Relaxed structures: C2N4O4Te3

A uniaxial stress strained C2N4O4Te3 along [100]. Positive strain is tensile. The atoms and the rest of the lattice relaxed, so that the only stress is the imposed one.

C2N4O4Te3 (C2/c), +1% uniaxial strain along [100], relaxed in HSE06+D3 (VASP):
{"group": "C2/c", "cell": {"a": 14.481, "b": 9.131, "c": 9.209, "beta": 126.01}, "sites": [["C", "8f", 0.0476, 0.0526, 0.7504], ["N", "8f", 0.1051, 0.1893, 0.7748], ["N", "8f", 0.1141, 0.2918, 0.2673], ["O", "8f", 0.1145, 0.2826, 0.8784], ["O", "8f", 0.1495, 0.201, 0.6939], ["Te", "4e", 0, 0.4064, 0.25], ["Te", "8f", 0.1554, 0.0994, 0.2482]]}

C2N4O4Te3 (C2/c), +1% uniaxial strain along [100], relaxed in rVV10 (our DFT code):
{"group": "C2/c", "cell": {"a": 14.328, "b": 9.042, "c": 8.744, "beta": 127.04}, "sites": [["C", "8f", 0.047, 0.0455, 0.7461], ["N", "8f", 0.1056, 0.1823, 0.7683], ["N", "8f", 0.1229, 0.3126, 0.2759], ["O", "8f", 0.1187, 0.2826, 0.8791], ["O", "8f", 0.1492, 0.1916, 0.677], ["Te", "4e", 0, 0.4294, 0.25], ["Te", "8f", 0.1596, 0.1131, 0.2467]]}

C2N4O4Te3 (C2/c), +1% uniaxial strain along [100], relaxed in r2SCAN+D3(BJ) (our DFT code):
{"group": "C2/c", "cell": {"a": 14.265, "b": 9.092, "c": 8.797, "beta": 126.49}, "sites": [["C", "8f", 0.047, 0.0499, 0.7466], ["N", "8f", 0.1051, 0.1868, 0.769], ["N", "8f", 0.1188, 0.2994, 0.2715], ["O", "8f", 0.117, 0.2826, 0.8779], ["O", "8f", 0.1476, 0.1973, 0.6796], ["Te", "4e", 0, 0.4148, 0.25], ["Te", "8f", 0.1581, 0.1045, 0.2478]]}

C2N4O4Te3 (C2/c), +2% uniaxial strain along [100], relaxed in HSE06+D3 (VASP):
{"group": "C2/c", "cell": {"a": 14.624, "b": 9.122, "c": 9.235, "beta": 126.33}, "sites": [["C", "8f", 0.0472, 0.0522, 0.7506], ["N", "8f", 0.1046, 0.1889, 0.7757], ["N", "8f", 0.113, 0.2927, 0.267], ["O", "8f", 0.1139, 0.2823, 0.8793], ["O", "8f", 0.1489, 0.2007, 0.6958], ["Te", "4e", 0, 0.4073, 0.25], ["Te", "8f", 0.1536, 0.0997, 0.2479]]}

C2N4O4Te3 (C2/c), +2% uniaxial strain along [100], relaxed in rVV10 (our DFT code):
{"group": "C2/c", "cell": {"a": 14.411, "b": 9.033, "c": 8.775, "beta": 127.27}, "sites": [["C", "8f", 0.0468, 0.0451, 0.3469], ["N", "8f", 0.1056, 0.1818, 0.441], ["N", "8f", 0.1221, 0.3134, 0.968], ["O", "8f", 0.1188, 0.2823, 0.3566], ["O", "8f", 0.1493, 0.1909, 0.6181], ["Te", "4e", 0, 0.43, 0.75], ["Te", "8f", 0.1581, 0.1135, 0.0695]]}

C2N4O4Te3 (C2/c), +2% uniaxial strain along [100], relaxed in r2SCAN+D3(BJ) (our DFT code):
{"group": "C2/c", "cell": {"a": 14.407, "b": 9.089, "c": 8.826, "beta": 126.97}, "sites": [["C", "8f", 0.0468, 0.0497, 0.7471], ["N", "8f", 0.1046, 0.1868, 0.7703], ["N", "8f", 0.1178, 0.299, 0.2717], ["O", "8f", 0.1164, 0.2826, 0.8793], ["O", "8f", 0.1474, 0.1974, 0.6825], ["Te", "4e", 0, 0.4144, 0.25], ["Te", "8f", 0.1567, 0.1042, 0.2482]]}

C2N4O4Te3 (C2/c), +3% uniaxial strain along [100], relaxed in HSE06+D3 (VASP):
{"group": "C2/c", "cell": {"a": 14.768, "b": 9.118, "c": 9.252, "beta": 126.74}, "sites": [["C", "8f", 0.0469, 0.052, 0.7511], ["N", "8f", 0.1043, 0.1887, 0.7769], ["N", "8f", 0.1121, 0.2929, 0.2676], ["O", "8f", 0.1136, 0.2823, 0.8803], ["O", "8f", 0.1482, 0.2003, 0.6975], ["Te", "4e", 0, 0.4082, 0.25], ["Te", "8f", 0.1524, 0.1002, 0.2488]]}

C2N4O4Te3 (C2/c), +3% uniaxial strain along [100], relaxed in rVV10 (our DFT code):
{"group": "C2/c", "cell": {"a": 14.362, "b": 9.027, "c": 8.809, "beta": 126.8}, "sites": [["C", "8f", 0.0466, 0.0447, 0.3459], ["N", "8f", 0.1055, 0.1814, 0.4391], ["N", "8f", 0.1211, 0.3142, 0.9659], ["O", "8f", 0.1186, 0.2819, 0.3548], ["O", "8f", 0.149, 0.1904, 0.6149], ["Te", "4e", 0, 0.431, 0.75], ["Te", "8f", 0.1566, 0.1142, 0.0663]]}

C2N4O4Te3 (C2/c), +3% uniaxial strain along [100], relaxed in r2SCAN+D3(BJ) (our DFT code):
{"group": "C2/c", "cell": {"a": 14.548, "b": 9.08, "c": 8.855, "beta": 127.38}, "sites": [["C", "8f", 0.0465, 0.0497, 0.7476], ["N", "8f", 0.1044, 0.1866, 0.7714], ["N", "8f", 0.1166, 0.3009, 0.2716], ["O", "8f", 0.1163, 0.2823, 0.8804], ["O", "8f", 0.1471, 0.197, 0.6848], ["Te", "4e", 0, 0.4165, 0.25], ["Te", "8f", 0.155, 0.1054, 0.2482]]}

C2N4O4Te3 (C2/c), +3% uniaxial strain along [100], other dimensions held, relaxed in HSE06+D3 (VASP):
{"group": "C2/c", "cell": {"a": 14.768, "b": 9.137, "c": 9.296, "beta": 126.24}, "sites": [["C", "8f", 0.0468, 0.0522, 0.7508], ["N", "8f", 0.104, 0.1887, 0.7765], ["N", "8f", 0.1118, 0.2924, 0.2668], ["O", "8f", 0.1126, 0.2817, 0.879], ["O", "8f", 0.1481, 0.2007, 0.6975], ["Te", "4e", 0, 0.407, 0.25], ["Te", "8f", 0.1521, 0.0997, 0.2479]]}

C2N4O4Te3 (C2/c), +3% uniaxial strain along [100], other dimensions held, relaxed in r2SCAN+D3(BJ) (our DFT code):
{"group": "C2/c", "cell": {"a": 14.548, "b": 9.109, "c": 8.841, "beta": 126.65}, "sites": [["C", "8f", 0.0466, 0.0496, 0.7477], ["N", "8f", 0.1039, 0.1865, 0.7711], ["N", "8f", 0.1169, 0.2987, 0.2724], ["O", "8f", 0.115, 0.282, 0.8793], ["O", "8f", 0.1472, 0.1968, 0.6846], ["Te", "4e", 0, 0.4137, 0.25], ["Te", "8f", 0.1557, 0.1042, 0.2493]]}
